BaTe3 (Cmcm)

This crystal was derived from BaSe3 (Cmcm) by replacing Se by Te.

The geometry is from r2SCAN (VASP, 520 eV cutoff) under symmetry constraints. Single-point runs followed with the hybrid HSE06 (VASP).

Computing times, on virtual CPUs of a shared Intel Xeon server
Method | k-points | One run
r2SCAN (VASP) | 4×4×4 | not given
mTASK (VASP) | 4×4×4 | not given
MS2 (GPAW) | 4×4×4 | 6.3 min on 2 CPUs
HSE06 (VASP) | 2×2×3 | not given
M06-2X (VASP) | 2×2×3 | not given
One run is the wall time to compute the 8-atom cell from scratch, at fixed geometry with those k-points, plus any analysis of its bands, orbitals and charges, which differs between methods.

Spin-orbit coupling is left out of the properties listed below, though the crystal holds Te. The thermal expansion is from quasi-harmonic theory to first order, for the perfect crystal. Against 74 measured crystals, r2SCAN's mean coefficient was typically 10% off, and one time in ten 30% or more. PBEsol's was no worse, at 9% and 21%. The phonons were computed in supercells, with k-meshes of their own.

Property | Method and value
Band gap (eV) | r2SCAN gives 0.10, HSE06 gives 0.54
Formation energy (eV/atom) | r2SCAN gives −0.989
Volume per atom (Å³) | r2SCAN gives 41.74
Mean linear thermal expansion coefficient at 300 K (10⁻⁶/K) | r2SCAN gives 25.4

The r2SCAN gap is so narrow that the bands may be crossed or inverted. M06-2X typically makes a semiconductor's gap 2.3 eV too wide. The hybrid M06-2X in the program VASP disagrees on the band gap, giving 2.46 eV. mTASK in the program VASP disagrees on the band gap, giving 1.00 eV.

A sample of this composition has been made, with a cell that fits P-421m (Cordier et al., 1984).

At 0 K, r2SCAN finds no imaginary vibration at the zone centre, though PBEsol in the program Quantum ESPRESSO finds almost no stiffness against one strain.

data_BaTe3
_symmetry_space_group_name_H-M 'Cmcm'
_symmetry_Int_Tables_number 63
_cell_length_a 9.423
_cell_length_b 11.212
_cell_length_c 6.322
_cell_angle_alpha 90
_cell_angle_beta 90
_cell_angle_gamma 90
loop_
_atom_site_label
_atom_site_fract_x
_atom_site_fract_y
_atom_site_fract_z
Te1 0 0.2973 0.25
Te2 0.2131 0.1289 0.25
Ba1 0 0.1513 0.75